Crystal record: Sc2CoRh3Sn2 (Fmmm)

This crystal was derived from ScCo2Sn (Fm-3m) by rearranging the Sc and Sn atoms into a pattern of space group P4/mmm, then replacing 75% of the Co by Rh in an ordered pattern.

How was it computed?
Structure relaxed by r2SCAN in a DFT program. Relaxed separately: the hybrid HSE06 and the machine-learned potential MACE-MPA-0.

Computing times, on virtual CPUs of a shared AMD EPYC server
Method | k-points | One run
r2SCAN | 9×9×9 | 1.7 min on 1 CPU
HSE06 | 7×7×7 | 82 s on 8 CPUs
MACE-MPA-0 | n/a | under 1 s on 1 CPU
PBEsol+DMFT (w2dynamics) | 8×8×8 | not given
One run is the wall time to compute the 8-atom cell from scratch, at fixed geometry with those k-points, plus any analysis of its bands, orbitals and charges, which differs between methods. DMFT's k-points and times are for primitive cells, which can have fewer atoms, and one run covers its bands and all the iterations of its loop.

The properties listed below are for a state with no moment on Co. HSE06 tends to make a metal's bands too wide and its moments too large, so a GGA is often nearer to measurement. The density of states is a broadened average over interpolated bands, and can be 20% or more from the value at the Fermi level itself.

Where are the atoms?
data_Sc2CoRh3Sn2
_symmetry_space_group_name_H-M 'Fmmm'
_symmetry_Int_Tables_number 69
_cell_length_a 6.994
_cell_length_b 8.512
_cell_length_c 8.654
_cell_angle_alpha 90
_cell_angle_beta 90
_cell_angle_gamma 90
loop_
_atom_site_label
_atom_site_fract_x
_atom_site_fract_y
_atom_site_fract_z
Sc1 0.25 0 0.25
Sn1 0.25 0.25 0
Rh1 0 0.25 0.25
Co1 0 0 0.5
Rh2 0 0 0

What is known of its stability?
At 0 K, PBEsol in a DFT program finds no imaginary vibration at the zone centre. Its r2SCAN energy of mixing from ScCo2Sn and ScRh2Sn in the P4/mmm structure is +37 meV/atom.

What does the calculation predict?
Property | r2SCAN | HSE06 | MACE-MPA-0
Formation energy (eV/atom) | −0.694 | −0.802 | −0.700
Volume per atom (Å³) | 16.10 | 15.98 | 16.36
Bulk modulus (GPa) | 163 | 165 | 138
Density of states within 0.4 eV of E_F (states/eV per atom) | 0.59 | 0.42 | n/a
Shear modulus (GPa) | 62 | 68 | 51
Debye temperature from elasticity (K) | 349 | 363 | 317

It has no band gap in r2SCAN. It has none in HSE06 either. Dynamical mean-field theory (PBEsol+DMFT in w2dynamics; U = 7.3 eV and J = 0.88 eV on Co d; U = 4.5 eV and J = 0.67 eV on Rh d) describes the paramagnet at 600 K. Such results depend on U and J. The paramagnet is a Fermi liquid. It has a mass enhancement of 1.3 and no large unscreened d moment.